Crystal record: PdTeIBr (P21/m)

This crystal was derived from PdTeI2 (P-1) by replacing 50% of the I by Br in an ordered pattern.

How was it computed?
The geometry is from r2SCAN+D3(BJ) (our DFT code, 500 eV cutoff) under symmetry constraints. Single-point runs followed with the hybrid HSE06+D3(BJ) (VASP) and GAM (VASP). Values from rVV10 (our DFT code) follow a separate relaxation.

Computing times, on virtual CPUs of a shared AMD EPYC server
Method | k-points | One run
r2SCAN+D3(BJ) (our DFT code) | 10×6×5 | 2.3 min on 1 CPU
r2SCAN+D3(BJ) (VASP) | 10×6×5 | not given
rVV10 (our DFT code) | 10×6×5 | 99 s on 1 CPU
GAM (VASP) | 10×6×5 | not given
r2SCAN+rVV10 (VASP) | 10×6×5 | not given
HSE06+D3(BJ) (VASP) | 6×4×3 | not given
One run is the wall time to compute the 8-atom cell from scratch, at fixed geometry with those k-points, plus any analysis of its bands, orbitals and charges, which differs between methods.

Spin-orbit coupling is left out of the properties listed below, though the crystal holds I and Te. The formation energy's elemental references include the Br2 molecule and the I2 molecule. GAM is a nonseparable gradient functional of the Minnesota family, made for molecules, including those with transition metals. GAM typically makes a semiconductor's gap 0.7 eV too narrow.

Where are the atoms?
{"space_group": "P21/m (No. 11)", "abc_angstrom": [6.856, 3.947, 9.112], "angles": [90, 111.73, 90], "sites": [["Pd", "2e", 0.2624, 0.25, 0.5201], ["Te", "2e", 0.013, 0.75, 0.3475], ["Br", "2e", 0.4631, 0.25, 0.3237], ["I", "2e", 0.7825, 0.25, 0.0774]]}

What does the calculation predict?
Property | Method and value
Band gap (eV) | r2SCAN+D3(BJ) gives 0.18, HSE06+D3(BJ) gives 0.38, rVV10 gives 0.00, GAM gives 0.08
Formation energy (eV/atom) | r2SCAN+D3(BJ) gives −0.499, rVV10 gives −0.520
Volume per atom (Å³) | r2SCAN+D3(BJ) gives 28.63, rVV10 gives 29.48
Bulk modulus (GPa) | rVV10 gives 29
Shear modulus (GPa) | rVV10 gives 8

What is known of its stability?
At 0 K, r2SCAN+D3(BJ) finds it unstable, with imaginary vibration at the zone centre (down to 26i cm⁻¹).